Relaxed structures from a DFT study of Li on C's site in SiC (F-43m); Li relaxed off the site, like an interstitial beside a vacancy

They can include metastable forms, forms that only their symmetry keeps from distorting, and reference structures, such as a clean host or a free molecule. Many lattices were held, and may come from another functional.

A supercell with the defect (31 C, 1 Li and 32 Si atoms, charge +3), relaxed in r2SCAN:
64
Lattice="0 8.7081 0 -8.7081 0 0 0 0 8.7081" pbc="T T T"
C -3.255 1.081 1.082
C -5.449 3.259 1.089
C -1.109 3.278 1.069
C -3.266 5.443 1.086
C -7.627 5.454 1.082
C -5.43 7.6 1.069
C -1.08 7.628 1.104
Li -6.62 2.089 2.089
Si -4.28 2.173 2.174
Si -6.536 4.429 2.174
Si -2.193 4.377 2.189
Si -4.332 6.515 2.189
Si -0.01 6.518 2.178
Si -2.19 8.698 2.178
Si -0.196 2.29 2.29
Si -6.419 8.513 2.29
C -5.449 1.089 3.26
C -1.109 1.068 3.279
C -7.62 3.259 3.26
C -3.261 3.27 3.27
C -5.439 5.447 3.27
C -1.092 5.443 3.265
C -7.641 7.6 3.279
C -3.266 7.617 3.265
Si -6.536 2.173 4.429
Si -2.193 2.188 4.377
Si -4.35 4.358 4.359
Si -0.024 4.369 4.37
Si -6.52 6.515 4.377
Si -2.179 6.53 4.361
Si -4.339 8.685 4.37
Si -0.003 8.705 4.371
C -3.266 1.085 5.443
C -5.439 3.27 5.448
C -1.092 3.265 5.444
C -7.624 5.443 5.443
C -3.266 5.442 5.443
C -5.444 7.617 5.444
C -1.088 7.621 5.445
C -7.627 1.081 5.454
Si -4.332 2.188 6.516
Si -0.01 2.177 6.519
Si -6.52 4.377 6.516
Si -2.179 4.36 6.53
Si -4.348 6.53 6.53
Si -0.015 6.527 6.528
Si -6.531 8.698 6.519
Si -2.181 8.694 6.528
C -5.43 1.068 7.601
C -1.08 1.103 7.629
C -7.641 3.278 7.601
C -3.266 3.265 7.617
C -5.444 5.443 7.617
C -1.088 5.444 7.621
C -7.605 7.628 7.629
C -3.264 7.621 7.621
Si -6.419 2.29 8.514
Si -0.078 8.631 8.631
Si -2.19 2.177 8.699
Si -4.339 4.369 8.685
Si -0.003 4.37 8.706
Si -6.531 6.518 8.699
Si -2.181 6.527 8.694
Si -4.338 8.705 8.706

A supercell with the defect (107 C, 1 Li and 108 Si atoms, charge +3), relaxed in r2SCAN:
216
Lattice="0 13.0622 0 -13.0622 0 0 0 0 13.0622" pbc="T T T"
C -7.604 1.08 1.08
C -3.269 1.088 1.089
C -9.803 3.259 1.087
C -5.442 3.266 1.087
C -1.112 3.281 1.068
C -7.621 5.441 1.09
C -3.273 5.449 1.083
C -11.982 5.458 1.08
C -9.796 7.62 1.087
C -5.443 7.62 1.086
C -1.093 7.622 1.087
C -11.974 9.793 1.089
C -7.613 9.79 1.083
C -3.264 9.799 1.091
C -9.781 11.951 1.068
C -5.44 11.969 1.087
C -1.08 11.983 1.106
Li -10.974 2.089 2.089
Si -8.624 2.173 2.173
Si -4.361 2.178 2.178
Si -10.889 4.439 2.173
Si -6.521 4.361 2.175
Si -2.211 4.384 2.191
Si -8.701 6.542 2.175
Si -4.359 6.538 2.18
Si -0.01 6.547 2.179
Si -10.884 8.701 2.178
Si -6.525 8.703 2.18
Si -2.183 8.705 2.178
Si -8.678 10.851 2.191
Si -4.357 10.88 2.178
Si -0.007 10.855 2.178
Si -6.515 13.052 2.179
Si -2.207 13.055 2.178
Si -0.201 2.293 2.293
Si -10.769 12.861 2.293
C -9.802 1.087 3.26
C -5.442 1.087 3.266
C -1.112 1.069 3.281
C -11.975 3.26 3.26
C -7.612 3.269 3.269
C -3.271 3.267 3.268
C -9.793 5.45 3.269
C -5.444 5.444 3.266
C -1.092 5.445 3.264
C -11.976 7.62 3.266
C -7.618 7.619 3.266
C -3.268 7.62 3.266
C -9.796 9.792 3.268
C -5.442 9.794 3.266
C -1.093 9.793 3.267
C -11.993 11.951 3.281
C -7.617 11.971 3.264
C -3.269 11.97 3.267
Si -10.889 2.173 4.439
Si -6.52 2.176 4.361
Si -2.211 2.19 4.384
Si -8.704 4.358 4.358
Si -4.361 4.361 4.361
Si -0.026 4.378 4.378
Si -10.887 6.542 4.361
Si -6.53 6.532 4.357
Si -2.186 6.539 4.361
Si -8.702 8.701 4.361
Si -4.355 8.707 4.358
Si -0.005 8.704 4.358
Si -10.873 10.851 4.384
Si -6.523 10.876 4.361
Si -2.182 10.88 4.358
Si -8.684 13.036 4.378
Si -4.358 13.057 4.358
Si -0.006 13.056 4.378
C -7.621 1.09 5.441
C -3.273 1.083 5.449
C -5.443 3.265 5.444
C -1.092 3.264 5.445
C -11.972 5.441 5.441
C -7.621 5.441 5.441
C -3.268 5.443 5.443
C -9.797 7.619 5.444
C -5.444 7.619 5.443
C -1.091 7.62 5.444
C -11.979 9.79 5.449
C -7.619 9.794 5.443
C -3.266 9.796 5.444
C -9.799 11.97 5.445
C -5.443 11.971 5.444
C -1.091 11.971 5.444
C -11.983 1.08 5.458
C -9.793 3.269 5.45
Si -8.701 2.176 6.542
Si -4.359 2.179 6.537
Si -0.01 2.179 6.547
Si -10.887 4.361 6.542
Si -6.53 4.357 6.532
Si -2.186 4.361 6.539
Si -8.705 6.532 6.532
Si -4.356 6.534 6.534
Si -0.007 6.536 6.535
Si -10.883 8.704 6.537
Si -6.529 8.706 6.534
Si -2.181 8.708 6.534
Si -8.701 10.876 6.539
Si -4.354 10.881 6.534
Si -0.004 10.88 6.537
Si -10.883 13.052 6.547
Si -6.527 13.055 6.535
Si -2.182 13.058 6.537
C -9.796 1.087 7.62
C -5.443 1.088 7.62
C -1.093 1.087 7.622
C -11.975 3.266 7.62
C -7.618 3.265 7.619
C -3.268 3.265 7.62
C -9.797 5.444 7.619
C -5.444 5.443 7.619
C -1.091 5.443 7.62
C -11.974 7.62 7.62
C -7.62 7.619 7.619
C -3.267 7.62 7.62
C -9.797 9.794 7.62
C -5.443 9.796 7.62
C -1.09 9.796 7.621
C -11.976 11.969 7.622
C -7.619 11.971 7.62
C -3.266 11.972 7.621
Si -10.884 2.178 8.7
Si -6.525 2.179 8.703
Si -2.182 2.179 8.705
Si -8.701 4.361 8.7
Si -4.355 4.358 8.707
Si -0.005 4.358 8.704
Si -10.883 6.537 8.703
Si -6.528 6.534 8.706
Si -2.181 6.534 8.708
Si -8.705 8.707 8.707
Si -4.355 8.707 8.707
Si -0.005 8.707 8.707
Si -10.884 10.88 8.705
Si -6.528 10.881 8.708
Si -2.182 10.881 8.706
Si -8.704 13.058 8.704
Si -4.355 13.057 8.707
Si -0.003 13.059 8.702
C -11.974 1.088 9.793
C -7.614 1.084 9.79
C -3.264 1.091 9.799
C -9.795 3.267 9.792
C -5.443 3.265 9.795
C -1.092 3.267 9.794
C -11.978 5.449 9.79
C -7.619 5.443 9.795
C -3.266 5.443 9.796
C -9.797 7.62 9.795
C -5.442 7.62 9.796
C -1.09 7.621 9.797
C -11.971 9.798 9.799
C -7.619 9.796 9.796
C -3.265 9.797 9.797
C -9.795 11.97 9.794
C -5.441 11.972 9.797
C -1.087 11.975 9.799
Si -8.677 2.191 10.851
Si -4.357 2.179 10.88
Si -0.007 2.178 10.855
Si -10.871 4.385 10.851
Si -6.523 4.361 10.876
Si -2.182 4.358 10.88
Si -8.701 6.539 10.876
Si -4.354 6.534 10.881
Si -0.003 6.537 10.88
Si -10.883 8.705 10.88
Si -6.528 8.708 10.881
Si -2.182 8.706 10.881
Si -8.705 10.88 10.88
Si -4.356 10.881 10.881
Si -0.013 10.872 10.872
Si -2.19 13.049 10.872
Si -10.884 13.056 10.855
Si -6.525 13.059 10.88
C -9.782 1.069 11.951
C -5.44 1.087 11.97
C -1.08 1.106 11.982
C -11.993 3.28 11.951
C -7.617 3.264 11.971
C -3.269 3.267 11.97
C -9.798 5.445 11.971
C -5.443 5.444 11.972
C -1.091 5.444 11.971
C -11.975 7.622 11.97
C -7.619 7.619 11.972
C -3.266 7.621 11.972
C -9.795 9.793 11.97
C -5.441 9.796 11.972
C -1.087 9.799 11.976
C -11.956 11.983 11.983
C -7.618 11.972 11.971
C -3.264 11.975 11.976
Si -10.766 2.297 12.859
Si -8.683 4.379 13.036
Si -0.084 12.978 12.978
Si -6.515 2.179 13.052
Si -2.207 2.178 13.055
Si -4.358 4.358 13.057
Si -0.006 4.379 13.056
Si -10.883 6.548 13.052
Si -6.527 6.535 13.055
Si -2.181 6.538 13.058
Si -8.704 8.704 13.057
Si -4.355 8.708 13.058
Si -0.003 8.703 13.059
Si -10.884 10.855 13.055
Si -6.525 10.881 13.058
Si -2.19 10.872 13.051
Si -8.683 13.056 13.056
Si -4.36 13.059 13.059

A supercell with the defect (31 C, 1 Li and 32 Si atoms, charge +3), relaxed in HSE06 with r2SCAN's correction to the forces for the k-mesh:
64
Lattice="0 8.6873 0 -8.6873 0 0 0 0 8.6873" pbc="T T T"
C -3.249 1.077 1.078
C -5.438 3.249 1.086
C -1.106 3.267 1.065
C -7.611 5.439 1.078
C -3.26 5.428 1.082
C -5.42 7.581 1.065
C -1.079 7.609 1.101
Li -6.603 2.084 2.085
Si -4.27 2.168 2.166
Si -6.52 4.417 2.166
Si -2.187 4.365 2.18
Si -4.322 6.5 2.18
Si -0.01 6.502 2.17
Si -2.185 8.677 2.17
Si -0.195 2.284 2.283
Si -6.403 8.492 2.283
C -5.439 1.084 3.25
C -7.603 3.248 3.25
C -1.107 1.063 3.27
C -3.255 3.26 3.262
C -5.428 5.432 3.262
C -1.091 5.427 3.257
C -7.625 7.58 3.27
C -3.26 7.597 3.257
Si -4.339 4.348 4.346
Si -2.173 6.514 4.348
Si -6.52 2.168 4.415
Si -2.188 2.182 4.364
Si -0.023 4.358 4.356
Si -6.505 6.5 4.364
Si -4.329 8.665 4.356
Si -0.003 8.684 4.358
C -7.611 1.077 5.44
C -3.26 1.08 5.429
C -5.427 3.26 5.434
C -1.091 3.255 5.43
C -7.607 5.428 5.429
C -3.26 5.427 5.429
C -5.433 7.597 5.43
C -1.087 7.6 5.432
Si -4.321 2.182 6.498
Si -0.01 2.172 6.501
Si -6.505 4.366 6.498
Si -2.173 4.35 6.512
Si -4.337 6.514 6.512
Si -0.014 6.512 6.51
Si -6.515 8.677 6.501
Si -2.175 8.674 6.51
C -5.419 1.063 7.582
C -1.078 1.099 7.611
C -7.624 3.268 7.582
C -3.26 3.255 7.598
C -5.433 5.428 7.598
C -1.087 5.43 7.602
C -7.588 7.609 7.611
C -3.258 7.6 7.602
Si -6.401 2.286 8.49
Si -0.078 8.609 8.608
Si -2.185 2.172 8.676
Si -4.329 4.359 8.663
Si -0.003 4.36 8.682
Si -6.515 6.502 8.676
Si -2.176 6.512 8.672
Si -4.328 8.684 8.682

A supercell with the defect (31 C, 1 Li and 32 Si atoms, charge +3), relaxed in PBEsol with r2SCAN's correction to the forces for the k-mesh:
64
Lattice="0 8.7165 0 -8.7165 0 0 0 0 8.7165" pbc="T T T"
C -3.259 1.08 1.082
C -5.457 3.26 1.09
C -1.113 3.282 1.066
C -3.27 5.446 1.085
C -7.637 5.457 1.082
C -5.435 7.604 1.066
C -1.082 7.635 1.106
Li -6.63 2.086 2.089
Si -4.284 2.175 2.173
Si -6.542 4.432 2.173
Si -2.195 4.38 2.188
Si -4.336 6.521 2.188
Si -0.011 6.523 2.178
Si -2.193 8.706 2.178
Si -0.198 2.292 2.29
Si -6.424 8.518 2.29
C -5.456 1.088 3.262
C -1.113 1.064 3.283
C -7.628 3.261 3.262
C -3.266 3.271 3.273
C -1.095 5.446 3.268
C -5.445 5.451 3.273
C -7.652 7.604 3.283
C -3.271 7.622 3.268
Si -6.542 2.175 4.43
Si -2.195 2.19 4.378
Si -4.354 4.363 4.36
Si -0.023 4.372 4.37
Si -6.527 6.521 4.378
Si -2.181 6.536 4.363
Si -4.344 8.693 4.37
Si -0.004 8.713 4.373
C -3.27 1.083 5.448
C -1.095 3.266 5.447
C -7.634 5.446 5.448
C -3.271 5.446 5.448
C -5.45 7.621 5.447
C -7.637 1.08 5.459
C -5.445 3.271 5.452
C -1.091 7.626 5.45
Si -4.336 2.19 6.519
Si -0.011 2.179 6.521
Si -6.526 4.38 6.519
Si -2.181 4.365 6.534
Si -4.351 6.536 6.534
Si -0.014 6.535 6.533
Si -6.537 8.706 6.521
Si -2.181 8.702 6.533
C -5.436 1.064 7.606
C -1.082 1.104 7.636
C -7.652 3.281 7.606
C -3.271 3.266 7.623
C -5.45 5.446 7.623
C -1.091 5.448 7.628
C -7.613 7.635 7.636
C -3.268 7.626 7.628
Si -6.425 2.291 8.517
Si -0.069 8.647 8.645
Si -2.193 2.18 8.704
Si -4.344 4.372 8.691
Si -0.003 4.376 8.711
Si -6.537 6.523 8.704
Si -2.181 6.535 8.701
Si -4.341 8.713 8.711
